Monoclinic Sc3BrCl2I6 from first principles

This crystal was derived from AlBrI2 (Cm) by replacing Al by Sc, then replacing 66.7% of the Br by Cl in an ordered pattern.

Method
The geometry is from r2SCAN+D3(BJ) (our DFT code, 500 eV cutoff) under symmetry constraints. Values from the hybrid HSE06+D3(BJ) (our DFT code) follow a separate relaxation.

Computing times, on virtual CPUs of a shared AMD EPYC server
Method | k-points | One run
r2SCAN+D3(BJ) (our DFT code) | 5×3×3 | 2.1 min on 1 CPU
r2SCAN (GPAW) | 5×3×3 | not given
DD-r2SCANH (VASP) | 3×2×2 | not given
HSE06+D3(BJ) (our DFT code) | 3×2×2 | 77 s on 2 CPUs
One run is the wall time to compute the 12-atom cell from scratch, at fixed geometry with those k-points, plus any analysis of its bands, orbitals and charges, which differs between methods. One run of DD-r2SCANH (VASP) leaves out the run for its permittivity. Semilocal runs correct the energies, forces and stresses of HSE06+D3(BJ) (our DFT code) for a coarse k-mesh, and a single run's time leaves them out.

Spin-orbit coupling is left out of the properties listed below, though the crystal holds I. The formation energy's elemental references include the Br2 molecule and the I2 molecule. HSE06+D3(BJ) (our DFT code): In tests on layered crystals, this functional made a layer's own lattice about 1% too small, and put the layers about 3% too close. The HSE06+D3(BJ) k-mesh is coarse, which can put its gap about 0.05 eV off.

Structure
data_Sc3BrCl2I6
_symmetry_space_group_name_H-M 'Cm'
_symmetry_Int_Tables_number 8
_cell_length_a 13.817
_cell_length_b 13.224
_cell_length_c 6.114
_cell_angle_alpha 90
_cell_angle_beta 115.18
_cell_angle_gamma 90
loop_
_atom_site_label
_atom_site_fract_x
_atom_site_fract_y
_atom_site_fract_z
Sc1 0.3399 0.3333 0.021
Sc2 0.3353 0 0.0226
Cl1 0.488 0.3341 0.9487
Br1 0.4936 0 0.9474
I1 0.1631 0.333 0.6141
I2 0.1603 0 0.6126
I3 0.3313 0.1677 0.304
I4 0.8324 0 0.3024

Stability
At 0 K, r2SCAN+D3(BJ) finds no imaginary vibration at the zone centre, though the machine-learned potential PET-OMat-S+D3(BJ) finds almost no stiffness against one strain.

Properties
Property | Method and value
Band gap (eV) | r2SCAN+D3(BJ) gives 2.67, HSE06+D3(BJ) gives 3.37
Formation energy (eV/atom) | r2SCAN+D3(BJ) gives −1.701, HSE06+D3(BJ) gives −1.701
Volume per atom (Å³) | r2SCAN+D3(BJ) gives 42.12, HSE06+D3(BJ) gives 39.37
Bulk modulus (GPa) | HSE06+D3(BJ) gives 9

In r2SCAN+D3(BJ) the gap is nearly direct in this ordered cell; the valence edge is mainly I p; the conduction edge is mainly Sc d. The hybrid DD-r2SCANH in the program VASP disagrees on the band gap, giving 4.70 eV.